Relaxed structures: In2Al3P4Sb

Biaxial strain was applied to In2Al3P4Sb in the (11-20) plane. Positive strain is tensile. Indices refer to the conventional cell of the ordered crystal (R3m). The atoms and the rest of the lattice relaxed, so that the only stress is the imposed one.

In2Al3P4Sb (R3m), relaxed in LDA (VASP):
{"group": "R3m", "cell": {"a": 4.052, "c": 49.767}, "sites": [["Al", "3a", 0, 0, 0.0023], ["Al", "3a", 0, 0, 0.2003], ["Al", "3a", 0, 0, 0.5947], ["In", "3a", 0, 0, 0.4003], ["In", "3a", 0, 0, 0.802], ["P", "3a", 0, 0, 0.1532], ["P", "3a", 0, 0, 0.3492], ["P", "3a", 0, 0, 0.5473], ["P", "3a", 0, 0, 0.7515], ["Sb", "3a", 0, 0, 0.9493]]}

In2Al3P4Sb (R3m), relaxed in r2SCAN+D3(BJ) (our DFT code):
{"group": "R3m", "cell": {"a": 4.071, "c": 50.042}, "sites": [["Al", "3a", 0, 0, 0.4052], ["Al", "3a", 0, 0, 0.7995], ["Al", "3a", 0, 0, 0.9981], ["In", "3a", 0, 0, 0.1978], ["In", "3a", 0, 0, 0.5999], ["P", "3a", 0, 0, 0.2485], ["P", "3a", 0, 0, 0.4524], ["P", "3a", 0, 0, 0.6511], ["P", "3a", 0, 0, 0.8465], ["Sb", "3a", 0, 0, 0.0509]]}

In2Al3P4Sb (R3m), -1% biaxial strain in the (11-20) plane, relaxed in HSE06 (our DFT code):
{"group": "Cm", "cell": {"a": 7.005, "b": 4.112, "c": 16.734, "beta": 98.02}, "sites": [["Al", "2a", 0.0015, 0, 0.006], ["Al", "2a", 0.0941, 0.5, 0.7846], ["Al", "2a", 0.2005, 0, 0.6017], ["In", "2a", 0.3005, 0.5, 0.4068], ["In", "2a", 0.399, 0, 0.2006], ["P", "2a", 0.0486, 0.5, 0.6424], ["P", "2a", 0.1537, 0, 0.4601], ["P", "2a", 0.2523, 0.5, 0.2542], ["P", "2a", 0.3496, 0, 0.0467], ["Sb", "2a", 0.4503, 0.5, 0.847]]}

In2Al3P4Sb (R3m), -1% biaxial strain in the (11-20) plane, relaxed in PBEsol (our DFT code):
{"group": "Cm", "cell": {"a": 6.989, "b": 4.105, "c": 16.684, "beta": 98.03}, "sites": [["Al", "2a", 0.0016, 0, 0.0067], ["Al", "2a", 0.094, 0.5, 0.7844], ["Al", "2a", 0.2005, 0, 0.6017], ["In", "2a", 0.3003, 0.5, 0.4066], ["In", "2a", 0.3989, 0, 0.2006], ["P", "2a", 0.0486, 0.5, 0.6418], ["P", "2a", 0.1536, 0, 0.4598], ["P", "2a", 0.2522, 0.5, 0.2541], ["P", "2a", 0.3496, 0, 0.0468], ["Sb", "2a", 0.4505, 0.5, 0.8475]]}

In2Al3P4Sb (R3m), -1% biaxial strain in the (11-20) plane, relaxed in r2SCAN (our DFT code):
{"group": "Cm", "cell": {"a": 7.011, "b": 4.116, "c": 16.75, "beta": 98.02}, "sites": [["Al", "2a", 0.0015, 0, 0.0061], ["Al", "2a", 0.0942, 0.5, 0.7846], ["Al", "2a", 0.2005, 0, 0.6016], ["In", "2a", 0.3003, 0.5, 0.4067], ["In", "2a", 0.399, 0, 0.2005], ["P", "2a", 0.0486, 0.5, 0.6424], ["P", "2a", 0.1536, 0, 0.4602], ["P", "2a", 0.2523, 0.5, 0.2542], ["P", "2a", 0.3495, 0, 0.0465], ["Sb", "2a", 0.4504, 0.5, 0.8471]]}

In2Al3P4Sb (R3m), -1% biaxial strain in the (11-20) plane, relaxed in r2SCAN+D3(BJ) (our DFT code):
{"group": "Cm", "cell": {"a": 6.981, "b": 4.098, "c": 16.675, "beta": 98.02}, "sites": [["Al", "2a", 0.0016, 0, 0.0062], ["Al", "2a", 0.0941, 0.5, 0.7845], ["Al", "2a", 0.2005, 0, 0.6018], ["In", "2a", 0.3002, 0.5, 0.4067], ["In", "2a", 0.3989, 0, 0.2004], ["P", "2a", 0.0486, 0.5, 0.6423], ["P", "2a", 0.1536, 0, 0.4603], ["P", "2a", 0.2523, 0.5, 0.2542], ["P", "2a", 0.3495, 0, 0.0464], ["Sb", "2a", 0.4505, 0.5, 0.8472]]}

In2Al3P4Sb (R3m), -1% biaxial strain in the (11-20) plane, relaxed in LDA (SIESTA):
{"group": "Cm", "cell": {"a": 6.966, "b": 4.09, "c": 16.62, "beta": 98.03}, "sites": [["Al", "2a", 0.0017, 0, 0.0066], ["Al", "2a", 0.094, 0.5, 0.7847], ["Al", "2a", 0.2005, 0, 0.6018], ["In", "2a", 0.3004, 0.5, 0.4066], ["In", "2a", 0.3988, 0, 0.2005], ["P", "2a", 0.0486, 0.5, 0.642], ["P", "2a", 0.1537, 0, 0.4598], ["P", "2a", 0.2521, 0.5, 0.254], ["P", "2a", 0.3497, 0, 0.0467], ["Sb", "2a", 0.4505, 0.5, 0.8474]]}

In2Al3P4Sb (R3m), +1% biaxial strain in the (11-20) plane, relaxed in HSE06 (our DFT code):
{"group": "Cm", "cell": {"a": 7.147, "b": 4.06, "c": 17.072, "beta": 98.02}, "sites": [["Al", "2a", 0.2997, 0.5, 0.399], ["Al", "2a", 0.4044, 0, 0.2157], ["Al", "2a", 0.4979, 0.5, 0.9947], ["In", "2a", 0.0987, 0.5, 0.7998], ["In", "2a", 0.1965, 0, 0.5937], ["P", "2a", 0.1515, 0.5, 0.9526], ["P", "2a", 0.2491, 0, 0.7453], ["P", "2a", 0.347, 0.5, 0.5395], ["P", "2a", 0.4532, 0, 0.3569], ["Sb", "2a", 0.052, 0, 0.1529]]}

In2Al3P4Sb (R3m), +1% biaxial strain in the (11-20) plane, relaxed in PBEsol (our DFT code):
{"group": "Cm", "cell": {"a": 7.13, "b": 4.049, "c": 17.021, "beta": 98.03}, "sites": [["Al", "2a", 0.0025, 0, 0.0059], ["Al", "2a", 0.0955, 0.5, 0.7841], ["Al", "2a", 0.2003, 0, 0.6009], ["In", "2a", 0.3036, 0.5, 0.4061], ["In", "2a", 0.4014, 0, 0.2003], ["P", "2a", 0.0464, 0.5, 0.6427], ["P", "2a", 0.1529, 0, 0.4602], ["P", "2a", 0.2509, 0.5, 0.2547], ["P", "2a", 0.3486, 0, 0.0476], ["Sb", "2a", 0.448, 0.5, 0.8476]]}

In2Al3P4Sb (R3m), +1% biaxial strain in the (11-20) plane, relaxed in r2SCAN (our DFT code):
{"group": "Cm", "cell": {"a": 7.153, "b": 4.064, "c": 17.089, "beta": 98.02}, "sites": [["Al", "2a", 0.002, 0, 0.0054], ["Al", "2a", 0.0955, 0.5, 0.7843], ["Al", "2a", 0.2003, 0, 0.601], ["In", "2a", 0.3036, 0.5, 0.4063], ["In", "2a", 0.4012, 0, 0.2002], ["P", "2a", 0.0468, 0.5, 0.6432], ["P", "2a", 0.1532, 0, 0.4607], ["P", "2a", 0.2509, 0.5, 0.2547], ["P", "2a", 0.3485, 0, 0.0472], ["Sb", "2a", 0.4479, 0.5, 0.8471]]}

In2Al3P4Sb (R3m), +1% biaxial strain in the (11-20) plane, relaxed in r2SCAN+D3(BJ) (our DFT code):
{"group": "Cm", "cell": {"a": 7.122, "b": 4.045, "c": 17.012, "beta": 98.02}, "sites": [["Al", "2a", 0.2996, 0.5, 0.3989], ["Al", "2a", 0.4045, 0, 0.2158], ["Al", "2a", 0.4979, 0.5, 0.9945], ["In", "2a", 0.0988, 0.5, 0.8], ["In", "2a", 0.1963, 0, 0.5938], ["P", "2a", 0.1516, 0.5, 0.9529], ["P", "2a", 0.2491, 0, 0.7453], ["P", "2a", 0.3468, 0.5, 0.5393], ["P", "2a", 0.4533, 0, 0.3569], ["Sb", "2a", 0.0521, 0, 0.1527]]}

In2Al3P4Sb (R3m), +1% biaxial strain in the (11-20) plane, relaxed in LDA (SIESTA):
{"group": "Cm", "cell": {"a": 7.106, "b": 4.036, "c": 16.956, "beta": 98.03}, "sites": [["Al", "2a", 0.0024, 0, 0.0058], ["Al", "2a", 0.0956, 0.5, 0.7844], ["Al", "2a", 0.2004, 0, 0.6011], ["In", "2a", 0.3035, 0.5, 0.406], ["In", "2a", 0.4013, 0, 0.2002], ["P", "2a", 0.0466, 0.5, 0.6428], ["P", "2a", 0.1529, 0, 0.4602], ["P", "2a", 0.2508, 0.5, 0.2545], ["P", "2a", 0.3485, 0, 0.0475], ["Sb", "2a", 0.448, 0.5, 0.8475]]}

In2Al3P4Sb (R3m), +2% biaxial strain in the (11-20) plane, relaxed in HSE06 (our DFT code):
{"group": "Cm", "cell": {"a": 7.217, "b": 4.038, "c": 17.241, "beta": 98.02}, "sites": [["Al", "2a", 0.0022, 0, 0.005], ["Al", "2a", 0.0962, 0.5, 0.7841], ["Al", "2a", 0.2001, 0, 0.6007], ["In", "2a", 0.3046, 0.5, 0.4062], ["In", "2a", 0.4024, 0, 0.2001], ["P", "2a", 0.0461, 0.5, 0.6435], ["P", "2a", 0.1526, 0, 0.4607], ["P", "2a", 0.2505, 0.5, 0.2549], ["P", "2a", 0.3483, 0, 0.0477], ["Sb", "2a", 0.447, 0.5, 0.8471]]}

In2Al3P4Sb (R3m), +2% biaxial strain in the (11-20) plane, relaxed in PBEsol (our DFT code):
{"group": "Cm", "cell": {"a": 7.2, "b": 4.025, "c": 17.19, "beta": 98.03}, "sites": [["Al", "2a", 0.2998, 0.5, 0.3994], ["Al", "2a", 0.4039, 0, 0.216], ["Al", "2a", 0.4973, 0.5, 0.9945], ["In", "2a", 0.0975, 0.5, 0.7998], ["In", "2a", 0.1953, 0, 0.5941], ["P", "2a", 0.1517, 0.5, 0.9521], ["P", "2a", 0.2496, 0, 0.7451], ["P", "2a", 0.3476, 0.5, 0.5396], ["P", "2a", 0.4543, 0, 0.357], ["Sb", "2a", 0.0531, 0, 0.1525]]}

In2Al3P4Sb (R3m), +2% biaxial strain in the (11-20) plane, relaxed in r2SCAN (our DFT code):
{"group": "Cm", "cell": {"a": 7.223, "b": 4.041, "c": 17.258, "beta": 98.02}, "sites": [["Al", "2a", 0.0021, 0, 0.0051], ["Al", "2a", 0.0961, 0.5, 0.7841], ["Al", "2a", 0.2001, 0, 0.6007], ["In", "2a", 0.3048, 0.5, 0.4061], ["In", "2a", 0.4023, 0, 0.2001], ["P", "2a", 0.0462, 0.5, 0.6435], ["P", "2a", 0.1528, 0, 0.4609], ["P", "2a", 0.2505, 0.5, 0.255], ["P", "2a", 0.3482, 0, 0.0475], ["Sb", "2a", 0.4469, 0.5, 0.8471]]}

In2Al3P4Sb (R3m), +2% biaxial strain in the (11-20) plane, relaxed in LDA (VASP):
{"group": "Cm", "cell": {"a": 7.16, "b": 4.002, "c": 17.084, "beta": 98.03}, "sites": [["Al", "2a", 0.3, 0.5, 0.3998], ["Al", "2a", 0.404, 0, 0.2162], ["Al", "2a", 0.497, 0.5, 0.9939], ["In", "2a", 0.0973, 0.5, 0.7995], ["In", "2a", 0.1954, 0, 0.5944], ["P", "2a", 0.1514, 0.5, 0.9515], ["P", "2a", 0.2496, 0, 0.7451], ["P", "2a", 0.3478, 0.5, 0.5401], ["P", "2a", 0.4545, 0, 0.3573], ["Sb", "2a", 0.0531, 0, 0.1522]]}

In2Al3P4Sb (R3m), +2% biaxial strain in the (11-20) plane, relaxed in r2SCAN+D3(BJ) (our DFT code):
{"group": "Cm", "cell": {"a": 7.192, "b": 4.022, "c": 17.18, "beta": 98.02}, "sites": [["Al", "2a", 0.0022, 0, 0.0052], ["Al", "2a", 0.0961, 0.5, 0.784], ["Al", "2a", 0.2002, 0, 0.6008], ["In", "2a", 0.3049, 0.5, 0.4061], ["In", "2a", 0.4023, 0, 0.1999], ["P", "2a", 0.046, 0.5, 0.6434], ["P", "2a", 0.1528, 0, 0.4609], ["P", "2a", 0.2504, 0.5, 0.255], ["P", "2a", 0.348, 0, 0.0474], ["Sb", "2a", 0.4469, 0.5, 0.8473]]}

In2Al3P4Sb (R3m), +2% biaxial strain in the (11-20) plane, other dimensions held, relaxed in HSE06 (our DFT code):
{"group": "Cm", "cell": {"a": 7.217, "b": 4.085, "c": 17.241, "beta": 98.02}, "sites": [["Al", "2a", 0.002, 0, 0.0051], ["Al", "2a", 0.0957, 0.5, 0.7843], ["Al", "2a", 0.2001, 0, 0.6007], ["In", "2a", 0.3037, 0.5, 0.4064], ["In", "2a", 0.4016, 0, 0.2004], ["P", "2a", 0.0468, 0.5, 0.6434], ["P", "2a", 0.1529, 0, 0.4605], ["P", "2a", 0.2509, 0.5, 0.2548], ["P", "2a", 0.3487, 0, 0.0476], ["Sb", "2a", 0.4477, 0.5, 0.8468]]}

In2Al3P4Sb (R3m), +2% biaxial strain in the (11-20) plane, other dimensions held, relaxed in PBEsol (our DFT code):
{"group": "Cm", "cell": {"a": 7.2, "b": 4.076, "c": 17.19, "beta": 98.03}, "sites": [["Al", "2a", 0.2998, 0.5, 0.3993], ["Al", "2a", 0.4044, 0, 0.2159], ["Al", "2a", 0.4977, 0.5, 0.9943], ["In", "2a", 0.0983, 0.5, 0.7995], ["In", "2a", 0.1963, 0, 0.5939], ["P", "2a", 0.1513, 0.5, 0.9522], ["P", "2a", 0.2491, 0, 0.7452], ["P", "2a", 0.3472, 0.5, 0.5398], ["P", "2a", 0.4535, 0, 0.3571], ["Sb", "2a", 0.0523, 0, 0.1528]]}

In2Al3P4Sb (R3m), +2% biaxial strain in the (11-20) plane, other dimensions held, relaxed in r2SCAN (our DFT code):
{"group": "Cm", "cell": {"a": 7.223, "b": 4.089, "c": 17.258, "beta": 98.02}, "sites": [["Al", "2a", 0.2999, 0.5, 0.3993], ["Al", "2a", 0.4044, 0, 0.2157], ["Al", "2a", 0.498, 0.5, 0.9949], ["In", "2a", 0.0984, 0.5, 0.7996], ["In", "2a", 0.1962, 0, 0.5936], ["P", "2a", 0.1514, 0.5, 0.9526], ["P", "2a", 0.2491, 0, 0.7452], ["P", "2a", 0.347, 0.5, 0.5393], ["P", "2a", 0.4532, 0, 0.3566], ["Sb", "2a", 0.0524, 0, 0.1532]]}

In2Al3P4Sb (R3m), +2% biaxial strain in the (11-20) plane, other dimensions held, relaxed in r2SCAN+D3(BJ) (our DFT code):
{"group": "Cm", "cell": {"a": 7.192, "b": 4.071, "c": 17.18, "beta": 98.02}, "sites": [["Al", "2a", 0.002, 0, 0.0052], ["Al", "2a", 0.0956, 0.5, 0.7842], ["Al", "2a", 0.2002, 0, 0.6009], ["In", "2a", 0.3039, 0.5, 0.4063], ["In", "2a", 0.4015, 0, 0.2002], ["P", "2a", 0.0467, 0.5, 0.6433], ["P", "2a", 0.153, 0, 0.4607], ["P", "2a", 0.2508, 0.5, 0.2548], ["P", "2a", 0.3485, 0, 0.0474], ["Sb", "2a", 0.4476, 0.5, 0.847]]}

In2Al3P4Sb (R3m), +2% biaxial strain in the (11-20) plane, other dimensions held, relaxed in LDA (SIESTA):
{"group": "Cm", "cell": {"a": 7.177, "b": 4.062, "c": 17.124, "beta": 98.03}, "sites": [["Al", "2a", 0.0024, 0, 0.0056], ["Al", "2a", 0.0957, 0.5, 0.7845], ["Al", "2a", 0.2002, 0, 0.6008], ["In", "2a", 0.3036, 0.5, 0.406], ["In", "2a", 0.4016, 0, 0.2004], ["P", "2a", 0.0465, 0.5, 0.6431], ["P", "2a", 0.1527, 0, 0.4601], ["P", "2a", 0.2509, 0.5, 0.2546], ["P", "2a", 0.3487, 0, 0.0478], ["Sb", "2a", 0.4477, 0.5, 0.8471]]}
